Relaxed structures: NbP

In NbP, every P atom was replaced by N or As. Each began in the structure of NbP, and the atoms and the lattice relaxed within its symmetry.

NbP (I41md), relaxed in PBE (VASP):
{"group": "I4_1md", "cell": {"a": 3.343, "c": 11.436}, "sites": [["Nb", "4a", 0, 0, 0.5], ["P", "4a", 0, 0, 0.9173]]}

NbN (I41md), relaxed in PBE (VASP):
{"group": "I4_1md", "cell": {"a": 2.91, "c": 10.329}, "sites": [["N", "4a", 0, 0, 0.9179], ["Nb", "4a", 0, 0, 0.4995]]}

NbAs (I41md), relaxed in PBE (VASP):
{"group": "I4_1md", "cell": {"a": 3.474, "c": 11.751}, "sites": [["As", "4a", 0, 0, 0.9178], ["Nb", "4a", 0, 0, 0.4996]]}

NbAs (I41md), held on the lattice of NbP, relaxed in PBE (VASP):
{"group": "I4_1md", "cell": {"a": 3.343, "c": 11.436}, "sites": [["As", "4a", 0, 0, 0.9176], ["Nb", "4a", 0, 0, 0.4998]]}
